Relaxed structures: FeSe

In a sheet of FeSe, every Fe atom was replaced by Ni or Cu. Each began in the structure of FeSe, and the atoms and the in-plane lattice relaxed within its symmetry.

A sheet of NiSe, spin-polarized, relaxed in PBEsol (VASP):
4
Lattice="3.5984 0 0 0 3.5984 0 0 0 15.791" pbc="T T F"
Se 0 1.799 6.404
Ni 0 0 7.895
Ni 1.799 1.799 7.895
Se 1.799 0 9.387

A sheet of CuSe, relaxed in PBEsol (VASP):
4
Lattice="3.6225 0 0 0 3.6225 0 0 0 15.7376" pbc="T T F"
Se 0 1.811 6.276
Cu 0 0 7.869
Cu 1.811 1.811 7.869
Se 1.811 0 9.462

A sheet of CuSe, held on the lattice of FeSe, relaxed in PBEsol (VASP):
4
Lattice="3.6192 0 0 0 3.6192 0 0 0 15.807" pbc="T T F"
Se 0 1.81 6.308
Cu 0 0 7.903
Cu 1.81 1.81 7.903
Se 1.81 0 9.499
